Relaxed structures: TaC

One point defect at a time was put into TaC: C vacancy; Ta vacancy; H interstitial. The perfect cell has 32 atoms. Its lattice was held, and the atoms relaxed.

A neutral C vacancy in TaC (Fm-3m), 32-atom cell, relaxed in PBEsol (Quantum ESPRESSO):
{"group": "Im-3m", "cell": {"a": 8.878}, "sites": [["C", "6b", 0, 0, 0.5], ["C", "24h", 0, 0.25, 0.25], ["Ta", "8c", 0.25, 0.25, 0.25], ["Ta", "12d", 0, 0.25, 0.5], ["Ta", "12e", 0, 0, 0.2547]]}

A neutral Ta vacancy in TaC (Fm-3m), 32-atom cell, relaxed in PBEsol (Quantum ESPRESSO):
{"group": "Im-3m", "cell": {"a": 8.878}, "sites": [["C", "8c", 0.25, 0.25, 0.25], ["C", "12d", 0, 0.25, 0.5], ["C", "12e", 0, 0, 0.2517], ["Ta", "6b", 0, 0, 0.5], ["Ta", "24h", 0, 0.2451, 0.2451]]}

A neutral H interstitial in TaC (Fm-3m), 32-atom cell, relaxed in PBEsol (Quantum ESPRESSO):
{"group": "R3m", "cell": {"a": 12.556, "c": 7.689}, "sites": [["C", "3a", 0, 0, 0.505], ["C", "9b", 0.002, 0.501, 0.4992], ["C", "9b", 0.0831, 0.1661, 0.1677], ["C", "9b", 0.1662, 0.0831, 0.8322], ["C", "18c", 0.0829, 0.416, 0.1668], ["H", "3a", 0, 0, 0.354], ["Ta", "3a", 0, 0, 0.0014], ["Ta", "9b", 0.001, 0.5005, 0.9993], ["Ta", "9b", 0.0848, 0.1696, 0.6703], ["Ta", "9b", 0.1792, 0.0896, 0.3302], ["Ta", "18c", 0.0841, 0.4161, 0.6649]]}
